Crystal record: Ti2MnIr2NiAl2 (P-4m2)

The starting structure is a calculated one from the Open Quantum Materials Database.

Method
The geometry is from r2SCAN (our DFT code, 500 eV cutoff) under symmetry constraints. Values from the hybrid HSE06 (our DFT code) and PBEsol (our DFT code) follow a separate relaxation.

Computing times, on virtual CPUs of a shared AMD EPYC server
Method | k-points | One run
r2SCAN (our DFT code) | 9×9×6 | 83 s on 1 CPU
PBEsol (our DFT code) | 9×9×6 | 69 s on 1 CPU
LAK (VASP) | 9×9×6 | not given
SCAN+rVV10 (VASP) | 9×9×6 | not given
HSE12 (our DFT code) | 7×7×5 | 98 s on 4 CPUs
HSE06 (our DFT code) | 7×7×5 | 76 s on 4 CPUs
RPA@r2SCAN (VASP) | n/a | not given
PBEsol+DMFT (w2dynamics) | 10×10×8 | not given
One run is the wall time to compute the 8-atom cell from scratch, at fixed geometry with those k-points, plus any analysis of its bands, orbitals and charges, which differs between methods. The RPA's time for a cell covers about twenty starts of its program, on the primitive cell and several k-meshes, which count as one run. DMFT's k-points and times are for primitive cells, which can have fewer atoms, and one run covers its bands and all the iterations of its loop.

The properties listed below are for a state with no moment on Mn or Ni. The formation energy's elemental references include antiferromagnetic fcc Mn. HSE06 tends to make a metal's bands too wide and its moments too large, so a GGA is often nearer to measurement. The density of states is a broadened average over interpolated bands, and can be 20% or more from the value at the Fermi level itself.

Structure
The crystal is tetragonal (P-4m2). Its primitive cell in extended XYZ format, in Å:
8
Lattice="4.213 0 0 0 4.213 0 0 0 6.0244" pbc="T T T"
Al 0 2.107 4.524
Al 2.107 0 1.5
Ti 0 2.107 1.457
Ti 2.107 0 4.567
Mn 0 0 0
Ni 2.107 2.107 3.012
Ir 2.107 2.107 0
Ir 0 0 3.012

Properties
Property | r2SCAN | HSE06 | PBEsol
Formation energy (eV/atom) | −0.835 | −0.779 | −0.802
Volume per atom (Å³) | 13.37 | 13.29 | 13.20
Bulk modulus (GPa) | 220 | 222 | 221
Density of states at E_F (states/eV per atom) | 0.37 | 0.26 | 0.43
Shear modulus (GPa) | 103 | n/a | 99
Debye temperature from elasticity (K) | 448 | n/a | 438

It has no band gap in r2SCAN. It has none in HSE12 or HSE06 either. The machine-learned potential MACE-MPA-0 disagrees on the shear modulus, giving 73 GPa. Dynamical mean-field theory (PBEsol+DMFT in w2dynamics; U = 6 eV and J = 0.76 eV on Mn d; U = 8.5 eV and J = 0.93 eV on Ni d; U = 3.7 eV and J = 0.57 eV on Ti d) describes the paramagnet at 600 K. Such results depend on U and J. The paramagnet is a Fermi liquid. It has a mass enhancement of 1.3 and no large unscreened d moment.

Stability
At 0 K, PBEsol finds no imaginary vibration at the zone centre. The RPA's numerical error is about 5 meV per atom in a crystal with a clear gap and 15 in one without, or at times three times that, so it doesn't resolve smaller differences. Its formation energies count from magnetic elements whose own energies can be 0.1 to 0.2 eV per atom off. In RPA@r2SCAN (VASP), at the r2SCAN geometry, this crystal's formation energy from the elements is −0.800 eV/atom.